Crystal record: Co5PdGe3 (Amm2)

This crystal was modelled from Pt2Ge (P-62m) by replacing 16.7% of the Pt by Pd in an ordered pattern, then replacing Pt by Co.

How was it computed?
PBEsol: plane-wave DFT (our DFT code), gave the structure
HSE06: hybrid DFT (our DFT code), relaxed for itself
MACE-MPA-0: machine-learned potential, relaxed for itself
SCAN+rVV10: meta-GGA DFT (VASP), at the PBEsol geometry

Computing times, on virtual CPUs of a shared AMD EPYC server
Method | k-points | One run
PBEsol (our DFT code) | 6×6×9 | 2.6 min on 1 CPU
SCAN+rVV10 (VASP) | 6×6×9 | not given
r2SCAN (VASP) | 6×6×9 | not given
HSE06 (our DFT code) | 6×6×9 | 3.4 min on 16 CPUs
MACE-MPA-0 | n/a | under 1 s on 1 CPU
PBEsol+DMFT (w2dynamics) | 10×6×6 | not given
One run is the wall time to compute the 9-atom cell from scratch, at fixed geometry with those k-points, plus any analysis of its bands, orbitals and charges, which differs between methods. DMFT's k-points and times are for primitive cells, which can have fewer atoms, and one run covers its bands and all the iterations of its loop.

HSE06 tends to make a metal's bands too wide and its moments too large, so a GGA is often nearer to measurement. SCAN+rVV10 is the meta-GGA SCAN with nonlocal correlation for dispersion forces. The density of states is a broadened average over interpolated bands, and can be 20% or more from the value at the Fermi level itself. Bulk Co5PdGe3 was computed with parallel spins. At its relaxed geometry under PBEsol, the lower of two antiparallel starts ends about 25 meV per magnetic atom higher, and no other order was tried.

What does the calculation predict?
Formation energy (eV/atom): PBEsol gives −0.146, MACE-MPA-0 gives −0.123
Spin moment per atom (μB): PBEsol gives 0.47, HSE06 gives 0.83, SCAN+rVV10 gives 0.60
Volume per atom (Å³): PBEsol gives 12.24, MACE-MPA-0 gives 12.71
Bulk modulus (GPa): MACE-MPA-0 gives 167
Density of states at E_F (states/eV per atom): PBEsol gives 0.94, HSE06 gives 0.19, SCAN+rVV10 gives 0.34

It has no band gap in PBEsol, and the states at the Fermi level are mainly Co d. It has none in HSE06 either. Dynamical mean-field theory (PBEsol+DMFT in w2dynamics; U = 7.3 eV and J = 0.88 eV on Co d; U = 5.1 eV and J = 0.7 eV on Pd d) describes the paramagnet at 600 K. Such results depend on U and J. The paramagnet is a Fermi liquid. It has a mass enhancement of 1.9 and no large unscreened d moment.

What is known of its stability?
At 0 K, MACE-MPA-0 finds no imaginary vibration in a supercell of 72 atoms.

Where are the atoms?
The crystal is orthorhombic (Amm2). Its primitive cell in extended XYZ format, in Å:
9
Lattice="5.919 0 0 -2.9595 5.2321 0 0 0 3.5561" pbc="T T T"
Ge 5.832 0 0
Ge 0.03 3.434 1.778
Ge 2.99 1.798 1.778
Pd 2.406 0 0
Co 1.784 3.084 0
Co -1.176 2.148 0
Co 4.42 0 1.778
Co 0.736 1.301 1.778
Co 3.695 3.931 1.778